Relaxed structures: B6As

In B6As, one B atom in 24 (next to 6 B) was replaced by C or Si. All runs used one cell of 28 atoms, in which the atoms and the lattice relaxed.

C substituting for B (next to 6 B) in B6As (R-3m), 1 in 24, relaxed in r2SCAN (VASP):
28
Lattice="3.0692 5.2906 0.0557 3.0692 -5.2906 -0.0557 0 -3.6091 -7.9454" pbc="T T T"
B 3.069 -7.319 -7.66
B 1.37 -4.434 -7.585
B 4.769 -4.434 -7.585
As 3.069 -5.396 -7.175
C 3.069 0.556 -6.566
B 0.941 -3.042 -6.51
B 5.197 -3.042 -6.51
B 2.113 -2.348 -5.393
B 4.025 -2.348 -5.393
B 3.069 -0.703 -5.428
As 3.069 -5.315 -4.751
B 3.069 -3.377 -4.313
B 1.689 -0.984 -4.317
B 4.45 -0.984 -4.317
B 3.069 -0.176 -3.66
B 1.687 -2.579 -3.649
B 4.452 -2.579 -3.649
As 3.069 1.748 -3.203
B 3.069 -2.861 -2.567
B 2.122 -1.236 -2.564
B 4.017 -1.236 -2.564
B 3.069 -4.216 -1.445
B 0.941 -0.564 -1.412
B 5.198 -0.564 -1.412
As 3.069 1.721 -0.716
B 1.377 0.769 -0.307
B 4.762 0.769 -0.307
B 3.069 3.646 -0.279

C substituting for B (next to 6 B) in B6As (R-3m), 1 in 24, relaxed in PBEsol (VASP):
28
Lattice="3.0683 5.2835 0.0587 3.0683 -5.2835 -0.0587 0 -3.6093 -7.9068" pbc="T T T"
B 3.068 -7.32 -7.623
B 1.368 -4.434 -7.551
B 4.768 -4.434 -7.551
As 3.068 -5.396 -7.144
B 0.937 -3.055 -6.472
B 5.2 -3.055 -6.472
C 3.068 0.563 -6.525
B 2.115 -2.346 -5.373
B 4.021 -2.346 -5.373
B 3.068 -0.698 -5.406
As 3.068 -5.311 -4.717
B 3.068 -3.372 -4.292
B 1.691 -0.985 -4.298
B 4.445 -0.985 -4.298
B 1.689 -2.575 -3.631
B 4.448 -2.575 -3.631
B 3.068 -0.179 -3.642
As 3.068 1.747 -3.188
B 3.068 -2.854 -2.55
B 2.124 -1.235 -2.548
B 4.013 -1.235 -2.548
B 3.068 -4.214 -1.444
B 0.938 -0.563 -1.411
B 5.198 -0.563 -1.411
As 3.068 1.716 -0.708
B 1.374 0.765 -0.307
B 4.763 0.765 -0.307
B 3.068 3.644 -0.276

Si substituting for B (next to 6 B) in B6As (R-3m), 1 in 24, relaxed in r2SCAN (VASP):
28
Lattice="3.074 5.3935 -0.0798 3.074 -5.3935 0.0798 0 -3.4771 -8.0544" pbc="T T T"
B 1.436 -4.233 -7.793
B 4.712 -4.233 -7.793
B 3.074 -7.216 -7.677
As 3.074 -5.256 -7.28
B 1.029 -2.823 -6.681
B 5.119 -2.823 -6.681
Si 3.074 0.798 -6.497
B 2.137 -2.304 -5.425
B 4.011 -2.304 -5.425
B 3.074 -0.777 -5.332
As 3.074 -5.355 -4.738
B 3.074 -3.392 -4.333
B 1.667 -0.975 -4.312
B 4.482 -0.975 -4.312
B 1.681 -2.591 -3.671
B 4.467 -2.591 -3.671
B 3.074 -0.181 -3.647
As 3.074 1.805 -3.342
B 3.074 -2.894 -2.572
B 2.12 -1.227 -2.58
B 4.028 -1.227 -2.58
B 0.951 -0.519 -1.457
B 5.197 -0.519 -1.457
B 3.074 -4.255 -1.393
As 3.074 1.848 -0.872
B 3.074 3.819 -0.477
B 1.406 0.86 -0.381
B 4.742 0.86 -0.381

Si substituting for B (next to 6 B) in B6As (R-3m), 1 in 24, relaxed in PBEsol (VASP):
28
Lattice="3.069 5.3955 -0.0851 3.069 -5.3955 0.0851 0 -3.4699 -8.0081" pbc="T T T"
B 1.428 -4.218 -7.743
B 4.71 -4.218 -7.743
B 3.069 -7.207 -7.633
As 3.069 -5.245 -7.235
B 1.023 -2.809 -6.646
B 5.115 -2.809 -6.646
Si 3.069 0.814 -6.432
B 2.133 -2.302 -5.398
B 4.004 -2.302 -5.398
B 3.069 -0.786 -5.303
As 3.069 -5.352 -4.711
B 3.069 -3.388 -4.312
B 1.664 -0.977 -4.287
B 4.474 -0.977 -4.287
B 1.68 -2.59 -3.65
B 4.458 -2.59 -3.65
B 3.069 -0.187 -3.622
As 3.069 1.801 -3.341
B 3.069 -2.894 -2.554
B 2.118 -1.232 -2.559
B 4.02 -1.232 -2.559
B 0.947 -0.516 -1.451
B 5.191 -0.516 -1.451
B 3.069 -4.258 -1.389
As 3.069 1.857 -0.87
B 3.069 3.829 -0.475
B 1.402 0.863 -0.385
B 4.735 0.863 -0.385
